Computed properties of Zr3Hf3N8 (R-3m)

Zr3Hf3N8 was modelled from Ge3Si3N8 (R-3m; itself made from Ge3N4 by substitution) by replacing Ge by Zr, then replacing Si by Hf.

Method
We optimised the atoms and lattice with plane-wave PBEsol in GPAW, keeping the symmetry. We then ran the hybrid HSE06@PBE (GPAW) and SCAN (VASP) on the result. For comparison we relaxed it with the machine-learned potential PET-OMat-S.

Computing times, on virtual CPUs of a shared server
Method | k-points | One run
PBEsol (GPAW) | 5×5×5 | 6.1 min on 4 CPUs
SCAN (VASP) | 5×5×5 | not given
HSE06@PBE (GPAW) | 3×3×3 | 5.8 min on 4 CPUs
PET-OMat-S | n/a | under 1 s on 1 CPU
One run is the wall time to compute the 14-atom cell from scratch, at fixed geometry with those k-points, plus any analysis of its bands, orbitals and charges, which differs between methods.

The HSE06@PBE k-mesh misses a band edge, which was reached by a step of 0.13 eV along the PBEsol bands.

Structure
The crystal is trigonal, R-3m (No. 166, hexagonal axes), with a = 6.387 Å, c = 15.685 Å. Its sites are N 18h (0.1772, 0.3544, 0.0803), 6c (0, 0, 0.2581); Hf 9e (0, 1/2, 0); Zr 3b (0, 0, 1/2), 6c (0, 0, 0.1249). Hf has 6 N at 2.19 Å.

Stability
At 0 K, PET-OMat-S finds no imaginary vibration at the zone centre.

Properties
Property | Method and value
Band gap (eV) | PBEsol gives 0.61, HSE06@PBE gives 1.86, SCAN gives 1.05
Formation energy (eV/atom) | PBEsol gives −1.676, PET-OMat-S gives −1.675
Volume per atom (Å³) | PBEsol gives 13.19, PET-OMat-S gives 13.48
Bulk modulus (GPa) | PET-OMat-S gives 200
Harmonic-mean electron mass (m_e) | PBEsol gives 0.245
Harmonic-mean hole mass (m_e) | PBEsol gives 0.60

In PBEsol the gap is indirect; the valence edge is mainly N p; the conduction edge is mainly Hf d and Zr d.